Crystal record: Ca3Co2Zn2P4 (P-3m1)

The starting structure is that of Ca3Cu2Zn2P4 (P-3m1), with Cu replaced by Co.

VASP relaxed the atoms and the lattice in PBE, with PBE PAW potentials (P, Ca_pv, Co, Zn), a 520 eV cutoff, Gaussian smearing of 0.1 eV and 7×4×2 k-points along the computed cell's own vectors. The spins are collinear and spin–orbit coupling is left out, so no moment has an orbital part. An atom's moment is the part within a sphere round it, so the atoms' moments needn't add up to the cell's. In a test, a search of spin orders like the one below ended with antiparallel spins for three in four known antiferromagnets, and with parallel ones for seven in eight ferromagnets.

Computing times, on virtual CPUs of a shared server
Method | k-points | Work | Runs | Total CPU time
PBE (VASP) | 7×4×2 | 1 cell of 22 atoms, relaxed | 8 | 6.4 h
A total includes any relaxation, mostly from another method's geometry, and further runs for band edges, spin states, other properties or references, whose cells and meshes can differ.

The PBE formation energy is against the pure elements, each relaxed by the same method, and has no fitted corrections. In a test on known compounds, such values lay typically 0.05 eV per atom from measured enthalpies, and over 0.18 in one case of ten. It doesn't show whether the crystal is stable against other compounds.

The crystal is trigonal (P-3m1). Its 22-atom cell in fractional coordinates:
a, b, c = 3.903, 6.76, 15.347 Å; α, β, γ = 90°, 90°, 90°
P 0.5 0.1667 0.8638
P 0 0.3333 0.1362
P 0.5 0.1667 0.3916
P 0 0.3333 0.6084
P 0 0.6667 0.8638
P 0.5 0.8333 0.1362
P 0 0.6667 0.3916
P 0.5 0.8333 0.6084
Ca 0 0 0.2719
Ca 0 0 0
Ca 0 0 0.7281
Ca 0.5 0.5 0.2719
Ca 0.5 0.5 0
Ca 0.5 0.5 0.7281
Co 0.5 0.1667 0.1369
Co 0 0.3333 0.8631
Co 0 0.6667 0.1369
Co 0.5 0.8333 0.8631
Zn 0.5 0.1667 0.5588
Zn 0 0.3333 0.4412
Zn 0 0.6667 0.5588
Zn 0.5 0.8333 0.4412

Spin moments in μB, in the same order of atoms:
PBE: −0.01 0.01 0.00 0.00 0.01 −0.01 0.00 0.00 0.00 0.00 0.00 0.00 0.00 0.00 0.39 −0.39 −0.39 0.39 0.00 0.00 0.00 0.00

Property | Method and value
Net spin moment of the 22-atom cell | PBE gives 0.00 μB
Formation energy | PBE gives −0.717 eV/atom
Volume | PBE gives 18.41 Å³ per atom

In PBE the state given has antiparallel spins that cancel, and no gap or one of under 0.1 eV. Its spins started with sizes of 2.5 μB on Co. The cell was doubled to hold this order. The crystal was first relaxed from a start with parallel spins, and two other patterns of signs were then tried at that geometry. The lower lay 3 meV per atom of Co below the first state, so it was relaxed in its turn and is the one given. The first had no atom with a moment of 0.1 μB or more, with a net moment of 0.02 μB for this cell. So small a difference leaves the true order open. The relaxation kept the symmetry of the atoms and their starting spins. Any distortions of under 0.02 Å were then averaged out.